Relaxed structures: WGeSi

Biaxial strain was applied to WGeSi in the (001) plane. Positive strain is tensile. The atoms and the rest of the lattice relaxed, so that the only stress is the imposed one.

WGeSi (I4mm), -2% biaxial strain in the (001) plane, relaxed in PBE (GPAW):
{"group": "I4mm", "cell": {"a": 3.221, "c": 8.163}, "sites": [["Ge", "2a", 0, 0, 0.666], ["Si", "2a", 0, 0, 0.3383], ["W", "2a", 0, 0, 0.9957]]}

WGeSi (I4mm), -1% biaxial strain in the (001) plane, relaxed in PBE (GPAW):
{"group": "I4mm", "cell": {"a": 3.254, "c": 8.12}, "sites": [["Ge", "2a", 0, 0, 0.6657], ["Si", "2a", 0, 0, 0.3383], ["W", "2a", 0, 0, 0.996]]}

WGeSi (I4mm), +2% biaxial strain in the (001) plane, relaxed in PBE (GPAW):
{"group": "I4mm", "cell": {"a": 3.353, "c": 8.021}, "sites": [["Ge", "2a", 0, 0, 0.665], ["Si", "2a", 0, 0, 0.338], ["W", "2a", 0, 0, 0.997]]}

WGeSi (I4mm), +2% biaxial strain in the (001) plane, other dimensions held, relaxed in PBE (GPAW):
{"group": "I4mm", "cell": {"a": 3.353, "c": 8.083}, "sites": [["Ge", "2a", 0, 0, 0.6649], ["Si", "2a", 0, 0, 0.3384], ["W", "2a", 0, 0, 0.9966]]}
